Tetragonal MnFe4Co2Pd from first principles

This crystal was modelled from MnFe4Co2Ni (I4/mmm; itself made from Fe5Co3 by substitution) by replacing Ni by Pd.

How was it computed?
PBEsol: plane-wave DFT (VASP), gave the structure
HSE06: hybrid DFT (our DFT code), at the PBEsol geometry

Computing times, on virtual CPUs of a shared Intel Xeon server
Method | k-points | One run
PBEsol (VASP) | 9×9×9 | not given
r2SCAN (our DFT code) | 9×9×9 | 2.8 min on 1 CPU
HSE06 (our DFT code) | 7×7×7 | 72 s on 12 CPUs
RPA@PBEsol (VASP) | n/a | not given
PBEsol+DMFT (w2dynamics) | 10×10×10 | not given
One run is the wall time to compute the 8-atom cell from scratch, at fixed geometry with those k-points, plus any analysis of its bands, orbitals and charges, which differs between methods. The RPA's time for a cell covers about twenty starts of its program, on the primitive cell and several k-meshes, which count as one run. DMFT's k-points and times are for primitive cells, which can have fewer atoms, and one run covers its bands and all the iterations of its loop.

In a related crystal, the magnetocrystalline anisotropy (positive for an easy axis) still moved with levels on about a quarter more k-points along each axis than its usual fine mesh. The formation energy's elemental references include antiferromagnetic fcc Mn. The anisotropy is the energy with the spins across an axis, as a mean over such directions, less that with them along it. Here that axis is the crystal's main axis of symmetry. It is the spin-orbit part alone, with no dipolar or shape energy, for a perfectly ordered crystal at 0 K, from the magnetic force theorem on a finer k-mesh than the one listed (in the first method, 16×16×16). In tests on 17 metals, PBEsol gave the measured sign for 16, but came within a factor of two for only 10. HSE06 tends to make a metal's bands too wide and its moments too large, so a GGA is often nearer to measurement. The spins were started parallel, and another order may lie lower.

Where are the atoms?
The crystal is tetragonal (I4/mmm). Its primitive cell in POSCAR format:
MnFe4Co2Pd
1.0
-2.8657 2.8657 2.8638
2.8657 -2.8657 2.8638
2.8657 2.8657 -2.8638
Mn Fe Co Pd
1 4 2 1
Direct
0 0 0
0.5 0 0
0 0 0.5
0 0.5 0
0.5 0.5 0.5
0.5 0 0.5
0 0.5 0.5
0.5 0.5 0

What does the calculation predict?
Property | Method and value
Formation energy (eV/atom) | PBEsol gives 0.117
Spin moment per atom (μB) | PBEsol gives 2.17, HSE06 gives 2.47
Volume per atom (Å³) | PBEsol gives 11.76
Magnetocrystalline anisotropy (positive for an easy axis), in meV/atom | PBEsol gives 0.025

It has no band gap in PBEsol. It has none in HSE06 either. r2SCAN in our DFT code disagrees on the magnetocrystalline anisotropy (positive for an easy axis), giving −0.057 meV/atom. Dynamical mean-field theory (PBEsol+DMFT in w2dynamics; U = 7.3 eV and J = 0.88 eV on Co d; U = 6.6 eV and J = 0.82 eV on Fe d; U = 6 eV and J = 0.76 eV on Mn d; U = 5.1 eV and J = 0.7 eV on Pd d) describes the paramagnet at 600 K. Such results depend on U and J. The paramagnet is a bad metal, in which d electrons of Mn and Fe scatter too strongly to form quasiparticles, so it has no mass enhancement. It has unscreened d moments of up to 2.9 μB.

What is known of its stability?
At 0 K, PBEsol in our DFT code finds no imaginary vibration at the zone centre. In PBEsol it is unstable against its elements. The RPA's numerical error is about 5 meV per atom in a crystal with a clear gap and 15 in one without (40 in a magnetic metal), or at times three times that, so it doesn't resolve smaller differences. Its formation energies count from magnetic elements whose own energies can be 0.1 to 0.2 eV per atom off. In RPA@PBEsol (VASP), at the PBEsol geometry and so with some strain energy, this crystal's formation energy from the elements is −0.013 eV/atom.